Crystal record: CoPtCuAl3 (Pmm2)

The starting structure is that of Al2Cu (P4/mmm), with 1/2 of the Cu replaced by Pt and 1/4 of the Al replaced by Co in one ordered arrangement.

How was it computed?
PBEsol: plane-wave DFT (VASP), gave the structure
HSE06: hybrid DFT (VASP), at the PBEsol geometry
PET-OMat-S: machine-learned potential, relaxed for itself

Computing times, on virtual CPUs of a shared Intel Xeon server
Method | k-points | One run
PBEsol (VASP) | 9×9×7 | not given
r2SCAN (Quantum ESPRESSO) | 9×9×7 | 22 min on 16 CPUs
SCAN+rVV10 (VASP) | 9×9×7 | not given
HSE06 (VASP) | 8×8×6 | not given
PET-OMat-S | n/a | under 1 s on 1 CPU
PBEsol+DMFT (w2dynamics) | 8×8×6 | not given
One run is the wall time to compute the 6-atom cell from scratch, at fixed geometry with those k-points, plus any analysis of its bands, orbitals and charges, which differs between methods. HSE06 (VASP) takes its exact exchange from every second k-point along each axis. DMFT's k-points and times are for primitive cells, which can have fewer atoms, and one run covers its bands and all the iterations of its loop.

A machine-learned potential finds that this structure, once disturbed, distorts and gains at least 141 meV per atom. HSE06 tends to make a metal's bands too wide and its moments too large, so a GGA is often nearer to measurement. The density of states is a broadened average over interpolated bands, and can be 20% or more from the value at the Fermi level itself. Bulk CoPtCuAl3 was computed with parallel spins. At its relaxed geometry under PBEsol, the lower of two antiparallel starts ends within 15 meV per magnetic atom, so the true order is left open.

What does the calculation predict?
Property | Method and value
Formation energy (eV/atom) | PBEsol gives −0.141, PET-OMat-S gives −0.167
Spin moment per atom (μB) | PBEsol gives 0.23, HSE06 gives 0.34
Volume per atom (Å³) | PBEsol gives 15.90, PET-OMat-S gives 16.34
Density of states at E_F (states/eV per atom) | PBEsol gives 0.90, HSE06 gives 0.26

It has no band gap in PBEsol, and the states at the Fermi level are mainly Co d. It has none in HSE06 either. The force field EAM has no result, as it relaxes the crystal to another structure. Dynamical mean-field theory (PBEsol+DMFT in w2dynamics; U = 7.3 eV and J = 0.88 eV on Co d) describes the paramagnet at 600 K. Such results depend on U and J. The paramagnet is a metal whose quasiparticles are damped, so its mass enhancement is rough. It has a mass enhancement of 5.1 and unscreened d moments of up to 1.5 μB.

What is known of its stability?
At 0 K, PET-OMat-S finds it unstable, with imaginary vibration at the zone centre (down to 108i cm⁻¹).

Where are the atoms?
The crystal is orthorhombic (Pmm2). Its primitive cell in POSCAR format:
CoPtCuAl3
1.0
4.197 0 0
0 4.1912 0
0 0 5.4238
Al Co Cu Pt
3 1 1 1
Direct
0.5 0 0.2552
0 0.5 0.2624
0.5 0 0.7452
0 0.5 0.7307
0 0 0.5036
0 0 0.0028